Relaxed structures: MgCd3S4

In MgCd3S4, every Cd atom was replaced by Zn or Hg. Each began in the structure of MgCd3S4, and the atoms and the lattice relaxed within its symmetry.

MgCd3S4 (P-4m2), relaxed in r2SCAN (our DFT code):
{"group": "P-4m2", "cell": {"a": 4.123, "c": 11.615}, "sites": [["Cd", "1a", 0, 0, 0], ["Cd", "2f", 0.5, 0.5, 0.2561], ["Mg", "1d", 0, 0, 0.5], ["S", "2g", 0, 0.5, 0.3847], ["S", "2g", 0, 0.5, 0.872]]}

MgZn3S4 (P-4m2), relaxed in r2SCAN (our DFT code):
{"group": "P-4m2", "cell": {"a": 3.854, "c": 10.941}, "sites": [["Mg", "1d", 0, 0, 0.5], ["S", "2g", 0, 0.5, 0.3649], ["S", "2g", 0, 0.5, 0.8786], ["Zn", "1a", 0, 0, 0], ["Zn", "2f", 0.5, 0.5, 0.2429]]}

MgZn3S4 (P-4m2), relaxed in PBEsol (VASP):
{"group": "P-4m2", "cell": {"a": 3.832, "c": 10.906}, "sites": [["Mg", "1d", 0, 0, 0.5], ["S", "2g", 0, 0.5, 0.3638], ["S", "2g", 0, 0.5, 0.8789], ["Zn", "1a", 0, 0, 0], ["Zn", "2f", 0.5, 0.5, 0.2424]]}

MgHg3S4 (P-4m2), relaxed in PBEsol (VASP):
{"group": "P-4m2", "cell": {"a": 4.141, "c": 11.527}, "sites": [["Hg", "1a", 0, 0, 0], ["Hg", "2f", 0.5, 0.5, 0.2576], ["Mg", "1d", 0, 0, 0.5], ["S", "2g", 0, 0.5, 0.3863], ["S", "2g", 0, 0.5, 0.8713]]}

MgZn3S4 (P-4m2), held on the lattice of MgCd3S4, relaxed in r2SCAN (our DFT code):
{"group": "P-4m2", "cell": {"a": 4.123, "c": 11.614}, "sites": [["Mg", "1d", 0, 0, 0.5], ["S", "2g", 0, 0.5, 0.3645], ["S", "2g", 0, 0.5, 0.8788], ["Zn", "1a", 0, 0, 0], ["Zn", "2f", 0.5, 0.5, 0.2425]]}

MgZn3S4 (P-4m2), held on the lattice of MgCd3S4, relaxed in PBEsol (VASP):
{"group": "P-4m2", "cell": {"a": 4.101, "c": 11.512}, "sites": [["Mg", "1d", 0, 0, 0.5], ["S", "2g", 0, 0.5, 0.3633], ["S", "2g", 0, 0.5, 0.8791], ["Zn", "1a", 0, 0, 0], ["Zn", "2f", 0.5, 0.5, 0.242]]}
